ZnZr2Ti (P4/mmm)

This crystal was modelled from MgZr2Ti (P4/mmm) by replacing Mg by Zn.

Method
Structure relaxed by r2SCAN in our DFT code. Relaxed separately: PBEsol (our DFT code).

Computing times, on virtual CPUs of a shared AMD EPYC server
Method | k-points | One run
r2SCAN (our DFT code) | 13×13×4 | 37 s on 1 CPU
PBEsol (our DFT code) | 13×13×4 | 15 s on 1 CPU
TPSS (VASP) | 13×13×4 | not given
OFR2 (VASP) | 13×13×4 | not given
HSE06 (our DFT code) | 11×11×3 | 43 s on 2 CPUs
N12-SX (VASP) | 10×10×4 | not given
One run is the wall time to compute the 4-atom cell from scratch, at fixed geometry with those k-points, plus any analysis of its bands, orbitals and charges, which differs between methods. N12-SX (VASP) takes its exact exchange from every second k-point along each axis.

The plasma energy is the unscreened one, from the bands' slopes on the Fermi surface, which was sampled on a fine grid of its own, and not on the k-mesh. It is not the plasmon's energy, which is shifted by transitions between bands. Among metals that have been measured, Drude fits to optical data mostly come within 10% of such values for simple and noble metals. They are up to about 40% lower for transition metals and their compounds, and lower still for strongly correlated ones. The mean over directions is a root mean square. The resistivity is only the part that phonons cause in a perfect, ordered crystal, by the Boltzmann equation with harmonic phonons and no thermal expansion. In tests, half of 74 compounds measured 1.1 to 2 times r2SCAN's value, or 1.2 to 2.1 times PBEsol's, in part from their defects. A quarter measured more, carbides often several times as much, and a few about a third less than was computed. With a mean free path under about 3 nm a real metal's resistivity begins to saturate. That is left out, and may be why PBEsol puts titanium's and vanadium's about 25% high. The mean over directions is the inverse of the mean conductivity, and is near a polycrystal's value.

Structure
The crystal is tetragonal (P4/mmm). Its primitive cell in extended XYZ format, in Å:
4
Lattice="3.1706 0 0 0 3.1706 0 0 0 7.7704" pbc="T T T"
Zn 0 0 0
Ti 0 0 3.885
Zr 1.585 1.585 1.865
Zr 1.585 1.585 5.906

Stability
At 0 K, r2SCAN finds an imaginary vibration in a supercell of 128 atoms, which may only come from too few k-points, though PBEsol finds no imaginary vibration in a supercell of 128 atoms.

Properties
Property | Method and value
Formation energy (eV/atom) | r2SCAN gives −0.121, PBEsol gives −0.115
Volume per atom (Å³) | r2SCAN gives 19.53, PBEsol gives 18.82
Resistivity from phonons at 300 K (mean over directions), in μΩ cm | PBEsol gives 49.9
Drude plasma energy (mean over directions), in eV | r2SCAN gives 4.15, PBEsol gives 4.21

It has no band gap in r2SCAN, and the states at the Fermi level are mainly Zr d and Ti d. It has none in HSE06 or N12-SX either.